Relaxed structures: InGa4AlSb6

In InGa4AlSb6, one Ga atom in 12 (site 3 of 4) was replaced by Si, Zn or Ge. All runs used one cell of 36 atoms, in which the atoms and the lattice relaxed.

InGa4AlSb6 (P3m1), relaxed in PBEsol (VASP):
{"group": "P3m1", "cell": {"a": 4.379, "c": 21.504}, "sites": [["Al", "1a", 0, 0, 0.9939], ["Ga", "1a", 0, 0, 0.5032], ["Ga", "1b", "1/3", "2/3", 0.6666], ["Ga", "1c", "2/3", "1/3", 0.34], ["Ga", "1c", "2/3", "1/3", 0.8297], ["In", "1b", "1/3", "2/3", 0.1654], ["Sb", "1a", 0, 0, 0.3799], ["Sb", "1a", 0, 0, 0.8697], ["Sb", "1b", "1/3", "2/3", 0.0347], ["Sb", "1b", "1/3", "2/3", 0.5433], ["Sb", "1c", "2/3", "1/3", 0.217], ["Sb", "1c", "2/3", "1/3", 0.7066]]}

Si substituting for Ga (site 3 of 4) in InGa4AlSb6 (P3m1), 1 in 12, relaxed in PBEsol (VASP):
{"group": "P31m", "cell": {"a": 7.633, "c": 21.305}, "sites": [["Al", "3c", 0, 0.3338, 0.0054], ["Ga", "2b", "1/3", "2/3", 0.3357], ["Ga", "3c", 0, 0.3341, 0.4964], ["Ga", "3c", 0, 0.6657, 0.6587], ["Ga", "3c", 0, 0.6695, 0.1692], ["In", "1a", 0, 0, 0.8329], ["In", "2b", "1/3", "2/3", 0.8329], ["Sb", "1a", 0, 0, 0.4562], ["Sb", "1a", 0, 0, 0.9656], ["Sb", "2b", "1/3", "2/3", 0.459], ["Sb", "2b", "1/3", "2/3", 0.9652], ["Sb", "3c", 0, 0.3315, 0.6207], ["Sb", "3c", 0, 0.3351, 0.1312], ["Sb", "3c", 0, 0.6664, 0.7829], ["Sb", "3c", 0, 0.6687, 0.2944], ["Si", "1a", 0, 0, 0.333]]}

Zn substituting for Ga (site 3 of 4) in InGa4AlSb6 (P3m1), 1 in 12, relaxed in PBEsol (VASP):
{"group": "P31m", "cell": {"a": 7.566, "c": 21.42}, "sites": [["Al", "3c", 0, 0.3331, 0.0067], ["Ga", "2b", "1/3", "2/3", 0.331], ["Ga", "3c", 0, 0.331, 0.4956], ["Ga", "3c", 0, 0.6648, 0.1722], ["Ga", "3c", 0, 0.667, 0.6596], ["In", "1a", 0, 0, 0.8347], ["In", "2b", "1/3", "2/3", 0.8348], ["Sb", "1a", 0, 0, 0.4545], ["Sb", "1a", 0, 0, 0.9655], ["Sb", "2b", "1/3", "2/3", 0.4556], ["Sb", "2b", "1/3", "2/3", 0.9657], ["Sb", "3c", 0, 0.332, 0.1311], ["Sb", "3c", 0, 0.3338, 0.6196], ["Sb", "3c", 0, 0.6667, 0.783], ["Sb", "3c", 0, 0.6707, 0.295], ["Zn", "1a", 0, 0, 0.3325]]}

Ge substituting for Ga (site 3 of 4) in InGa4AlSb6 (P3m1), 1 in 12, relaxed in PBEsol (VASP):
{"group": "P31m", "cell": {"a": 7.632, "c": 21.353}, "sites": [["Al", "3c", 0, 0.3332, 0.0051], ["Ga", "2b", "1/3", "2/3", 0.3356], ["Ga", "3c", 0, 0.3344, 0.4969], ["Ga", "3c", 0, 0.666, 0.6592], ["Ga", "3c", 0, 0.6674, 0.1691], ["Ge", "1a", 0, 0, 0.3325], ["In", "1a", 0, 0, 0.8328], ["In", "2b", "1/3", "2/3", 0.8331], ["Sb", "1a", 0, 0, 0.4583], ["Sb", "1a", 0, 0, 0.9649], ["Sb", "2b", "1/3", "2/3", 0.4589], ["Sb", "2b", "1/3", "2/3", 0.9652], ["Sb", "3c", 0, 0.3321, 0.621], ["Sb", "3c", 0, 0.3337, 0.1305], ["Sb", "3c", 0, 0.6609, 0.2936], ["Sb", "3c", 0, 0.6663, 0.7831]]}

Ge substituting for Ga (site 3 of 4) in InGa4AlSb6 (P3m1), 1 in 12, relaxed in r2SCAN (VASP):
{"group": "P31m", "cell": {"a": 7.657, "c": 21.463}, "sites": [["Al", "3c", 0, 0.3331, 0.0052], ["Ga", "2b", "1/3", "2/3", 0.3354], ["Ga", "3c", 0, 0.3345, 0.4971], ["Ga", "3c", 0, 0.6662, 0.6596], ["Ga", "3c", 0, 0.6669, 0.1691], ["Ge", "1a", 0, 0, 0.3322], ["In", "1a", 0, 0, 0.833], ["In", "2b", "1/3", "2/3", 0.8334], ["Sb", "1a", 0, 0, 0.4579], ["Sb", "1a", 0, 0, 0.9651], ["Sb", "2b", "1/3", "2/3", 0.4585], ["Sb", "2b", "1/3", "2/3", 0.9655], ["Sb", "3c", 0, 0.3323, 0.6209], ["Sb", "3c", 0, 0.3333, 0.1302], ["Sb", "3c", 0, 0.66, 0.2935], ["Sb", "3c", 0, 0.6663, 0.7833]]}
